Relaxed structures: RuIrO4

One point defect at a time was put into strained RuIrO4: O vacancy (next to 2 Ir and 1 Ru); Ir vacancy; Ru-on-Ir antisite. The perfect cell has 24 atoms. Its lattice was held, and the atoms relaxed.

A neutral O vacancy (next to 2 Ir and 1 Ru) in RuIrO4 (Cmmm), under -1.5% of biaxial strain in the (100) plane ({110} on the underlying tetragonal axes), 24-atom cell, relaxed in PBEsol (VASP):
{"group": "Imm2", "cell": {"a": 6.232, "b": 12.346, "c": 6.381}, "sites": [["Ir", "4d", 0, 0.1264, 0.4981], ["Ir", "4d", 0, 0.3832, 0.4944], ["O", "2a", 0, 0, 0.3038], ["O", "2a", 0, 0, 0.692], ["O", "2b", 0, 0.5, 0.6975], ["O", "4d", 0, 0.2504, 0.6933], ["O", "4d", 0, 0.2528, 0.3026], ["O", "8e", 0.1903, 0.3755, 0.0077], ["O", "8e", 0.1918, 0.1232, 0.9944], ["Ru", "2a", 0, 0, 0.9977], ["Ru", "2b", 0, 0.5, 0.025], ["Ru", "4d", 0, 0.25, 0.9968]]}

A neutral Ir vacancy in RuIrO4 (Cmmm), under -1.5% of biaxial strain in the (100) plane ({110} on the underlying tetragonal axes), 24-atom cell, relaxed in PBEsol (VASP):
{"group": "Immm", "cell": {"a": 6.232, "b": 6.381, "c": 12.346}, "sites": [["Ir", "2d", 0, 0.5, 0], ["Ir", "4j", 0, 0.5, 0.2549], ["O", "4e", 0.1818, 0, 0], ["O", "4f", 0.1901, 0, 0.5], ["O", "8l", 0, 0.2867, 0.3639], ["O", "8l", 0, 0.3076, 0.1266], ["O", "8m", 0.1923, 0, 0.2456], ["Ru", "4i", 0, 0, 0.1207], ["Ru", "4i", 0, 0, 0.3732]]}

A neutral Ru-on-Ir antisite in RuIrO4 (Cmmm), under -1.5% of biaxial strain in the (100) plane ({110} on the underlying tetragonal axes), 24-atom cell, relaxed in PBEsol (VASP):
{"group": "Immm", "cell": {"a": 6.232, "b": 6.381, "c": 12.346}, "sites": [["Ir", "2d", 0, 0.5, 0], ["Ir", "4j", 0, 0.5, 0.2507], ["O", "4e", 0.1941, 0, 0], ["O", "4f", 0.1907, 0, 0.5], ["O", "8l", 0, 0.3043, 0.125], ["O", "8l", 0, 0.3052, 0.3761], ["O", "8m", 0.1907, 0, 0.2498], ["Ru", "2b", 0, 0.5, 0.5], ["Ru", "4i", 0, 0, 0.1243], ["Ru", "4i", 0, 0, 0.3748]]}
